Relaxed structures: AlZrCN

In AlZrCN, every Zr atom was replaced by Ti or Hf. Each began in the structure of AlZrCN, and the atoms and the lattice relaxed within its symmetry.

AlTiCN (R3m), relaxed in r2SCAN:
{"group": "R3m", "cell": {"a": 2.998, "c": 14.545}, "sites": [["Al", "3a", 0, 0, 0.2492], ["C", "3a", 0, 0, 0.0012], ["N", "3a", 0, 0, 0.5044], ["Ti", "3a", 0, 0, 0.7452]]}

AlTiCN (R3m), relaxed in PBEsol:
{"group": "R3m", "cell": {"a": 2.988, "c": 14.472}, "sites": [["Al", "3a", 0, 0, 0.2497], ["C", "3a", 0, 0, 0.001], ["N", "3a", 0, 0, 0.5034], ["Ti", "3a", 0, 0, 0.7459]]}

AlHfCN (R3m), relaxed in PBEsol:
{"group": "R3m", "cell": {"a": 3.143, "c": 14.908}, "sites": [["Al", "3a", 0, 0, 0.7472], ["C", "3a", 0, 0, 0.0039], ["Hf", "3a", 0, 0, 0.2533], ["N", "3a", 0, 0, 0.4957]]}

AlTiCN (R3m), held on the lattice of AlZrCN, relaxed in r2SCAN:
{"group": "R3m", "cell": {"a": 3.182, "c": 15.034}, "sites": [["Al", "3a", 0, 0, 0.2474], ["C", "3a", 0, 0, 0.004], ["N", "3a", 0, 0, 0.5058], ["Ti", "3a", 0, 0, 0.7429]]}

AlTiCN (R3m), held on the lattice of AlZrCN, relaxed in PBEsol:
{"group": "R3m", "cell": {"a": 3.17, "c": 14.931}, "sites": [["Al", "3a", 0, 0, 0.7515], ["C", "3a", 0, 0, 0.9964], ["N", "3a", 0, 0, 0.4956], ["Ti", "3a", 0, 0, 0.2565]]}
